Relaxed structures: SnGe4Si

In SnGe4Si, every Si atom was replaced by C or Pb. Each began in the structure of SnGe4Si, and the atoms and the lattice relaxed within its symmetry.

SnGe4Si (C2), relaxed in PBEsol (GPAW):
{"group": "C2", "cell": {"a": 8.49, "b": 8.506, "c": 7.133, "beta": 90.24}, "sites": [["Ge", "2a", 0, 0.3956, 0], ["Ge", "2b", 0, 0.5923, 0.5], ["Ge", "4c", 0.0845, 0.2305, 0.2722], ["Ge", "4c", 0.0989, 0.7768, 0.2539], ["Ge", "4c", 0.2294, 0.4068, 0.5017], ["Si", "4c", 0.0828, 0.9968, 0.7355], ["Sn", "4c", 0.2364, 0.5951, 0.9901]]}
